Relaxed structures: TaS2

Hydrostatic pressure was applied to TaS2. The atoms and the lattice relaxed at each pressure.

TaS2 (P63/mmc), at 1.5 GPa, relaxed in PBE+D3(BJ):
{"group": "P6_3/mmc", "cell": {"a": 3.286, "c": 11.811}, "sites": [["S", "4f", "1/3", "2/3", 0.6173], ["Ta", "2c", "1/3", "2/3", 0.25]]}

TaS2 (P63/mmc), at 3 GPa, relaxed in PBE+D3(BJ):
{"group": "P6_3/mmc", "cell": {"a": 3.272, "c": 11.627}, "sites": [["S", "4f", "1/3", "2/3", 0.6152], ["Ta", "2c", "1/3", "2/3", 0.25]]}

TaS2 (P63/mmc), at 6 GPa, relaxed in PBE+D3(BJ):
{"group": "P6_3/mmc", "cell": {"a": 3.246, "c": 11.382}, "sites": [["S", "4f", "1/3", "2/3", 0.6123], ["Ta", "2c", "1/3", "2/3", 0.25]]}
